Computed properties of Ca2VNO7 (Cm)

This crystal was built from Ca2VPO7 (Cm) by replacing P by N.

Our DFT code relaxed the cell in HSE06, with our DFT code's soft PAW datasets, plane waves to 420 eV, Gaussian smearing of 0.02 eV, and energies, forces and stresses corrected to twice the k-points along each axis by r2SCAN's change. That geometry also served for G0W0@HSE06 (VASP). A copy was also relaxed with r2SCAN (our DFT code).

Computing times, on virtual CPUs of a shared AMD EPYC server
Method | k-points | One run
HSE06 (our DFT code) | 3×3×3 | 70 s on 1 CPU
r2SCAN (our DFT code) | 5×5×6 | 84 s on 1 CPU
r2SCAN (our DFT code, second run) | 5×5×6 | 52 s on 1 CPU
G0W0@HSE06 (VASP) | 2×2×3 | not given
evGW@r2SCAN (VASP) | 2×2×3 | not given
G0W0+BSE (VASP) | 4×4×4 | not given
One run is the wall time to compute the 11-atom cell from scratch, at fixed geometry with those k-points, plus any analysis of its bands, orbitals and charges, which differs between methods. Semilocal runs correct the energies, forces and stresses of HSE06 (our DFT code) for a coarse k-mesh, and a single run's time leaves them out. The time of a method with +BSE in its name includes its semilocal bands and screening, but not the run whose gap it borrows.

An atom moved by 1.1 Å as the cell relaxed, so its bonds may not be those that it was built with. The cell's proportions changed by 39% as it relaxed. The G0W0@HSE06 gap is rough, as its basis and k-mesh aren't fully converged. The HSE06 k-mesh is coarse, which can put its gap about 0.05 eV off.

The crystal is monoclinic (Cm). Its primitive cell in fractional coordinates:
a, b, c = 5.883, 5.883, 5.218 Å; α, β, γ = 107.33°, 107.33°, 88.66°
O 0.8837 0.8837 0.7607
O 0.5303 0.5303 0.3347
O 0.1043 0.1043 0.3436
O 0.3717 0.11 0.7237
O 0.11 0.3717 0.7237
O 0.5931 0.9355 0.2382
O 0.9355 0.5931 0.2382
N 0.1984 0.1984 0.6014
Ca 0.7367 0.2071 0.0819
Ca 0.2071 0.7367 0.0819
V 0.7445 0.7445 0.4081

At 0 K, HSE06 finds no imaginary vibration at the zone centre.

Property | HSE06 | G0W0@HSE06 | r2SCAN
Band gap (eV) | 4.61 | 6.62 | 3.22
Formation energy (eV/atom) | −2.133 | n/a | −2.243
Volume per atom (Å³) | 14.92 | n/a | 14.48

In HSE06 the gap is indirect. evGW@r2SCAN tends to overestimate gaps. The self-consistent evGW@r2SCAN in the program VASP gives a band gap of 7.31 eV. Local-orbital LDA in the program CP2K disagrees on the volume per atom, giving 13.38 Å³. TM in the program VASP has no result, as its relaxation didn't settle in 14 steps. Excitons were added by the Bethe-Salpeter equation (G0W0+BSE, in VASP), on PBEsol bands moved rigidly to the gap of G0W0@HSE06. In tests, such excitons' binding energies lay up to 35% above those of published calculations. The ions are held still. In a polar crystal their screening weakens the real binding, at times severalfold if it is well under 1 eV. The equation's k-mesh and limited bands can put its refractive index 5% off, or 10% near the absorption edge. Too narrow a borrowed gap puts the excitons too low by as much, and an index too high. In G0W0+BSE, the lowest direct exciton's binding energy is 3.36 eV, the lowest bright exciton's energy is 5.23 eV and the mean refractive index at 589 nm is 1.70. The binding energy counts from the smallest direct gap, and that exciton is dark or weak.